Relaxed structures: NbMo3S4Se4

In NbMo3S4Se4, one Se atom in 8 (next to 3 Mo) was replaced by Sb or Te. All runs used one cell of 24 atoms, in which the atoms and the lattice relaxed.

Sb substituting for Se (next to 3 Mo) in NbMo3S4Se4 (Pmm2), 1 in 8, relaxed in r2SCAN+D3(BJ):
24
Lattice="-3.294 -0.0008 -5.7007 3.294 -0.0008 -5.7007 0 -12.442 -0.0013" pbc="T T T"
Nb -0.023 -0.003 -10.532
S -0.012 -7.768 -10.388
S 0.003 -4.731 -10.398
Mo 1.647 -12.435 -7.614
Se -1.647 -7.889 -7.557
Sb 1.647 -4.317 -7.557
Mo -1.647 -0.008 -7.642
Se 1.647 -7.849 -7.549
Se -1.647 -4.606 -7.549
S -0.011 -10.911 -6.734
S 0.006 -1.53 -6.737
Mo -0.013 -6.254 -6.546
Nb 0.023 -0.003 -4.831
S 0.012 -7.767 -4.687
S -0.003 -4.73 -4.697
Se -1.647 -10.769 -3.831
Se 1.647 -10.747 -3.828
Mo -1.647 -6.253 -3.804
Mo 1.647 -6.241 -3.789
Se -1.647 -1.669 -3.813
Se 1.647 -1.707 -3.831
S 0.011 -10.91 -1.033
S -0.006 -1.529 -1.037
Mo 0.013 -6.253 -0.846

Sb substituting for Se (next to 3 Mo) in NbMo3S4Se4 (Pmm2), 1 in 8, relaxed in rVV10:
24
Lattice="-3.3423 0.0114 -5.7826 3.3423 0.0114 -5.7826 0 -12.6408 0.0251" pbc="T T T"
Nb -0.016 -12.611 -10.676
S -0.01 -7.882 -10.511
S 0.002 -4.797 -10.513
Mo -1.671 -12.621 -7.736
Mo 1.671 -12.608 -7.717
Se -1.671 -8.018 -7.638
Se 1.671 -7.982 -7.632
Se -1.671 -4.668 -7.627
Sb 1.671 -4.36 -7.63
S 0.005 -1.526 -6.851
S -0.007 -11.06 -6.816
Mo -0.008 -6.352 -6.611
Nb 0.016 -12.622 -4.893
S 0.01 -7.893 -4.729
S -0.002 -4.809 -4.731
Se -1.671 -10.913 -3.874
Se 1.671 -10.899 -3.87
Se -1.671 -1.687 -3.894
Se 1.671 -1.717 -3.906
Mo -1.671 -6.356 -3.828
Mo 1.671 -6.345 -3.818
S -0.005 -1.538 -1.068
S 0.007 -11.072 -1.033
Mo 0.008 -6.363 -0.828

Te substituting for Se (next to 3 Mo) in NbMo3S4Se4 (Pmm2), 1 in 8, relaxed in r2SCAN+D3(BJ):
24
Lattice="-3.294 0.0187 -5.6978 3.294 0.0187 -5.6978 0 -12.6488 0.0411" pbc="T T T"
Nb -0.02 -12.589 -10.509
S -0.006 -7.861 -10.347
S 0.001 -4.814 -10.341
Mo -1.647 -12.597 -7.619
Mo 1.647 -12.6 -7.592
Se -1.647 -7.997 -7.513
Se 1.647 -7.963 -7.505
Se -1.647 -4.692 -7.498
Te 1.647 -4.47 -7.494
S -0.01 -1.481 -6.758
S -0.005 -11.069 -6.708
Mo -0.018 -6.351 -6.502
Nb 0.02 -12.608 -4.811
S 0.006 -7.879 -4.65
S -0.001 -4.833 -4.643
Se 1.647 -1.666 -3.853
Se -1.647 -1.636 -3.856
Se -1.647 -10.94 -3.8
Se 1.647 -10.915 -3.803
Mo -1.647 -6.36 -3.757
Mo 1.647 -6.355 -3.738
S 0.01 -1.499 -1.06
S 0.005 -11.088 -1.01
Mo 0.018 -6.37 -0.804

Te substituting for Se (next to 3 Mo) in NbMo3S4Se4 (Pmm2), 1 in 8, relaxed in rVV10:
24
Lattice="-3.3439 0.0223 -5.7806 3.3439 0.0223 -5.7806 0 -12.7742 0.0494" pbc="T T T"
Nb -0.01 -12.706 -10.666
S -0.006 -7.941 -10.484
S 0.001 -4.85 -10.476
Mo -1.672 -12.715 -7.722
Mo 1.672 -12.719 -7.709
Se -1.672 -8.09 -7.609
Se 1.672 -8.055 -7.601
Se -1.672 -4.719 -7.592
Te 1.672 -4.494 -7.587
S -0.007 -1.498 -6.866
S -0.001 -11.165 -6.805
Mo -0.018 -6.412 -6.581
Nb 0.01 -12.729 -4.886
S 0.006 -7.963 -4.704
S -0.001 -4.872 -4.696
Se -1.672 -11.024 -3.858
Se 1.672 -11.012 -3.86
Se -1.672 -1.67 -3.926
Se 1.672 -1.688 -3.921
Mo -1.672 -6.422 -3.799
Mo 1.672 -6.417 -3.781
S 0.007 -1.52 -1.085
S 0.001 -11.188 -1.024
Mo 0.018 -6.434 -0.801
